Relaxed structures: SrNb2V2O11

In SrNb2V2O11, one V atom in 4 (site 1 of 2) was replaced by Ge, Zr or Hf. All runs used one cell of 32 atoms, in which the atoms and the lattice relaxed.

SrNb2V2O11 (Cm), relaxed in r2SCAN+D3(BJ):
{"group": "Cm", "cell": {"a": 9.491, "b": 5.54, "c": 9.444, "beta": 109.18}, "sites": [["Nb", "2a", 0.0846, 0, 0.3896], ["Nb", "2a", 0.3252, 0.5, 0.6111], ["O", "2a", 0.0958, 0.5, 0.9957], ["O", "2a", 0.2315, 0, 0.2722], ["O", "2a", 0.2459, 0.5, 0.7918], ["O", "2a", 0.2692, 0, 0.0041], ["O", "2a", 0.4205, 0.5, 0.4645], ["O", "4b", 0.1876, 0.2504, 0.5182], ["O", "4b", 0.4729, 0.2594, 0.7435], ["O", "4b", 0.4729, 0.2592, 0.2248], ["Sr", "2a", 0.4984, 0.5, 0.9997], ["V", "2a", 0.0721, 0.5, 0.8163], ["V", "2a", 0.3643, 0, 0.1836]]}

Zr substituting for V (site 1 of 2) in SrNb2V2O11 (Cm), 1 in 4, spin-polarized, relaxed in HSE06:
32
Lattice="0 -5.6541 0 -1.7802 -2.827 -9.1905 9.3555 0 0.1978" pbc="T T T"
O 5.351 -5.654 -8.635
Zr 1.345 -2.827 -7.638
O 2.259 -6.727 -7.142
V 5.956 -5.654 -7.113
O 2.259 -4.581 -7.142
O 6.837 -7.122 -6.871
O 6.837 -4.186 -6.871
O -0.201 -2.827 -6.391
O 4.611 -5.654 -6.054
Nb 2.731 -5.654 -5.456
Nb 7.479 -2.827 -5.386
O 0.846 -5.654 -4.856
O 5.504 -2.827 -4.767
O 3.077 -4.175 -4.385
O 3.077 -1.479 -4.385
O 7.816 -4.259 -4.206
O 7.816 -1.395 -4.206
Nb -0.488 -5.654 -3.601
Nb 4.168 -2.827 -3.574
O 0.359 -4.288 -2.382
O 0.359 -1.366 -2.382
O 5.078 -4.201 -2.338
O 5.078 -1.453 -2.338
O 2.794 -2.827 -1.92
V 5.68 -5.654 -1.652
O 7.367 -5.654 -1.721
V 1.084 -2.827 -1.746
O 0.741 -2.827 -0.174
Sr 4.755 -2.827 -0.164
O 5.158 -5.654 -0.061
O 2.2 -5.654 -0.003
Sr 9.151 -5.654 0.13

Zr substituting for V (site 1 of 2) in SrNb2V2O11 (Cm), 1 in 4, spin-polarized, relaxed in PBEsol:
32
Lattice="0 -5.6809 0 -1.8001 -2.8405 -9.0524 9.3487 0 0.2163" pbc="T T T"
O 5.347 -5.681 -8.57
Zr 1.385 -2.84 -7.566
O 2.264 -6.847 -7.025
V 5.937 -5.681 -7.019
O 2.264 -4.515 -7.025
O 6.82 -7.165 -6.761
O 6.82 -4.197 -6.761
O -0.223 -2.84 -6.37
O 4.591 -5.681 -5.975
Nb 2.646 -5.681 -5.426
Nb 7.448 -2.84 -5.308
O 0.812 -5.681 -4.784
O 5.49 -2.84 -4.719
O 3.049 -4.206 -4.303
O 3.049 -1.475 -4.303
O 7.797 -4.275 -4.098
O 7.797 -1.406 -4.098
Nb -0.543 -5.681 -3.502
Nb 4.117 -2.84 -3.53
O 0.367 -4.305 -2.295
O 5.081 -4.22 -2.296
O 5.081 -1.461 -2.296
O 0.367 -1.376 -2.295
O 2.825 -2.84 -1.824
V 1.092 -2.84 -1.657
V 5.661 -5.681 -1.608
O 7.379 -5.681 -1.642
O 2.201 -5.681 -0.134
O 0.758 -2.84 -0.058
Sr 4.784 -2.84 -0.11
O 5.1 -5.681 -0.011
Sr 9.133 -5.681 0.176

Zr substituting for V (site 1 of 2) in SrNb2V2O11 (Cm), 1 in 4, spin-polarized, relaxed in r2SCAN:
32
Lattice="0 -5.6885 0 -1.8003 -2.8443 -9.1061 9.3521 0 0.2171" pbc="T T T"
O 5.371 -5.689 -8.599
Zr 1.382 -2.844 -7.598
O 2.26 -6.845 -7.066
O 2.26 -4.532 -7.066
V 5.954 -5.689 -7.046
O 6.837 -7.168 -6.791
O 6.837 -4.209 -6.791
O -0.203 -2.844 -6.362
O 4.599 -5.689 -6.001
Nb 2.668 -5.689 -5.446
Nb 7.468 -2.844 -5.318
O 0.803 -5.689 -4.831
O 5.479 -2.844 -4.761
O 3.037 -4.211 -4.328
O 3.037 -1.478 -4.328
O 7.787 -4.282 -4.113
O 7.787 -1.407 -4.113
Nb 4.125 -2.844 -3.563
Nb -0.524 -5.689 -3.536
O 0.365 -4.312 -2.318
O 5.078 -4.227 -2.322
O 5.078 -1.462 -2.322
O 0.365 -1.377 -2.318
O 2.817 -2.844 -1.851
O 7.365 -5.689 -1.663
V 1.093 -2.844 -1.678
V 5.656 -5.689 -1.632
O 2.193 -5.689 -0.114
O 0.775 -2.844 -0.078
Sr 4.79 -2.844 -0.121
O 5.104 -5.689 -0.029
Sr 9.102 -5.689 0.173

Zr substituting for V (site 1 of 2) in SrNb2V2O11 (Cm), 1 in 4, spin-polarized, relaxed in r2SCAN+D3(BJ):
32
Lattice="0 -5.6743 0 -1.7982 -2.8372 -9.076 9.3034 0 0.2237" pbc="T T T"
O 5.335 -5.674 -8.558
Zr 1.371 -2.837 -7.58
O 2.258 -6.818 -7.053
O 2.258 -4.531 -7.053
V 5.93 -5.674 -7.01
O 6.816 -7.149 -6.764
O 6.816 -4.199 -6.764
O -0.179 -2.837 -6.301
O 4.587 -5.674 -5.945
Nb 2.652 -5.674 -5.42
Nb 7.43 -2.837 -5.285
O 0.775 -5.674 -4.847
O 5.427 -2.837 -4.774
O 2.987 -4.197 -4.3
O 2.987 -1.478 -4.3
O 7.718 -4.272 -4.075
O 7.718 -1.402 -4.075
Nb 4.095 -2.837 -3.554
Nb -0.524 -5.674 -3.528
O 0.37 -4.302 -2.319
O 5.063 -4.215 -2.331
O 5.063 -1.46 -2.331
O 0.37 -1.372 -2.319
O 2.812 -2.837 -1.826
V 1.088 -2.837 -1.668
V 5.628 -5.674 -1.631
O 7.332 -5.674 -1.64
O 2.168 -5.674 -0.098
O 0.752 -2.837 -0.073
Sr 4.769 -2.837 -0.133
O 5.068 -5.674 -0.031
Sr 9.049 -5.674 0.181

Hf substituting for V (site 1 of 2) in SrNb2V2O11 (Cm), 1 in 4, spin-polarized, relaxed in HSE06:
32
Lattice="0 -5.7115 0 -1.9167 -2.8557 -9.1369 9.3061 0 0.3462" pbc="T T T"
O 5.156 -5.711 -8.435
Hf 1.445 -2.856 -7.461
V 5.865 -5.711 -6.953
O 2.331 -6.94 -6.947
O 2.331 -4.483 -6.947
O 6.726 -7.2 -6.735
O 6.726 -4.223 -6.735
O -0.284 -2.856 -6.507
O 4.61 -5.711 -5.808
Nb 2.675 -5.711 -5.453
Nb 7.347 -2.856 -5.246
O 0.792 -5.711 -4.817
O 5.428 -2.856 -4.654
O 2.985 -4.234 -4.258
O 2.985 -1.477 -4.258
O 7.749 -4.292 -4.082
O 7.749 -1.419 -4.082
Nb -0.556 -5.711 -3.6
Nb 3.998 -2.856 -3.518
O 0.286 -4.337 -2.351
O 0.286 -1.374 -2.351
O 4.981 -4.254 -2.25
O 4.981 -1.458 -2.25
O 2.709 -2.856 -1.819
V 0.986 -2.856 -1.722
V 5.523 -5.711 -1.582
O 7.217 -5.711 -1.577
O 0.624 -2.856 -0.158
O 4.88 -5.711 0.006
Sr 4.708 -2.856 -0.02
O 2.145 -5.711 0.058
Sr 8.99 -5.711 0.247

Hf substituting for V (site 1 of 2) in SrNb2V2O11 (Cm), 1 in 4, spin-polarized, relaxed in PBEsol:
32
Lattice="0 -5.7236 0 -1.9062 -2.8618 -9.076 9.2988 0 0.3347" pbc="T T T"
O 5.127 -5.724 -8.425
Hf 1.44 -2.862 -7.439
O 2.339 -6.952 -6.928
V 5.856 -5.724 -6.937
O 2.339 -4.495 -6.928
O 6.723 -7.228 -6.712
O 6.723 -4.219 -6.712
O -0.294 -2.862 -6.485
O 4.614 -5.724 -5.77
Nb 2.643 -5.724 -5.437
Nb 7.267 -2.862 -5.229
O 0.781 -5.724 -4.809
O 5.401 -2.862 -4.652
O 2.963 -4.245 -4.215
O 2.963 -1.478 -4.215
O 7.733 -4.298 -4.058
O 7.733 -1.425 -4.058
Nb -0.579 -5.724 -3.56
Nb 3.961 -2.862 -3.464
O 0.32 -4.346 -2.338
O 0.32 -1.378 -2.338
O 5.006 -4.256 -2.249
O 5.006 -1.468 -2.249
O 2.742 -2.862 -1.76
V 0.994 -2.862 -1.687
V 5.556 -5.724 -1.574
O 7.276 -5.724 -1.57
O 0.587 -2.862 -0.111
O 4.922 -5.724 0.019
Sr 4.688 -2.862 -0.028
O 2.172 -5.724 0.071
Sr 9.079 -5.724 0.246

Hf substituting for V (site 1 of 2) in SrNb2V2O11 (Cm), 1 in 4, spin-polarized, relaxed in r2SCAN:
32
Lattice="0 -5.726 0 -1.9217 -2.863 -9.126 9.2976 0 0.3527" pbc="T T T"
O 5.127 -5.726 -8.434
Hf 1.444 -2.863 -7.45
O 2.345 -6.962 -6.945
V 5.857 -5.726 -6.945
O 2.345 -4.489 -6.945
O 6.727 -7.222 -6.728
O 6.727 -4.23 -6.728
O -0.28 -2.863 -6.49
O 4.616 -5.726 -5.765
Nb 2.656 -5.726 -5.445
Nb 7.305 -2.863 -5.233
O 0.757 -5.726 -4.858
O 5.384 -2.863 -4.694
O 2.938 -4.248 -4.223
O 2.938 -1.478 -4.223
O 7.705 -4.302 -4.05
O 7.705 -1.424 -4.05
Nb -0.573 -5.726 -3.595
Nb 3.971 -2.863 -3.505
O 0.31 -4.35 -2.357
O 0.31 -1.376 -2.357
O 4.996 -4.258 -2.266
O 4.996 -1.468 -2.266
O 2.73 -2.863 -1.775
V 0.99 -2.863 -1.706
V 5.534 -5.726 -1.586
O 7.243 -5.726 -1.559
O 0.593 -2.863 -0.13
O 4.88 -5.726 0.007
Sr 4.691 -2.863 -0.024
O 2.176 -5.726 0.06
Sr 9.02 -5.726 0.257

Hf substituting for V (site 1 of 2) in SrNb2V2O11 (Cm), 1 in 4, spin-polarized, relaxed in r2SCAN+D3(BJ):
32
Lattice="0 -5.7117 0 -1.9116 -2.8559 -9.0778 9.2624 0 0.348" pbc="T T T"
O 5.111 -5.712 -8.4
Hf 1.439 -2.856 -7.414
O 2.347 -6.947 -6.915
V 5.839 -5.712 -6.912
O 2.347 -4.476 -6.915
O 6.71 -7.203 -6.698
O 6.71 -4.221 -6.698
O -0.278 -2.856 -6.446
O 4.605 -5.712 -5.722
Nb 2.648 -5.712 -5.415
Nb 7.275 -2.856 -5.199
O 0.736 -5.712 -4.86
O 5.342 -2.856 -4.706
O 2.902 -4.239 -4.187
O 2.902 -1.473 -4.187
O 7.656 -4.291 -4.012
O 7.656 -1.421 -4.012
Nb -0.568 -5.712 -3.575
Nb 3.955 -2.856 -3.493
O 0.32 -4.339 -2.343
O 4.992 -4.245 -2.272
O 4.992 -1.467 -2.272
O 0.32 -1.372 -2.343
V 0.996 -2.856 -1.687
O 2.733 -2.856 -1.75
V 5.521 -5.712 -1.588
O 7.227 -5.712 -1.538
O 0.597 -2.856 -0.112
O 2.177 -5.712 0.035
O 4.859 -5.712 -0.001
Sr 4.675 -2.856 -0.029
Sr 8.991 -5.712 0.258
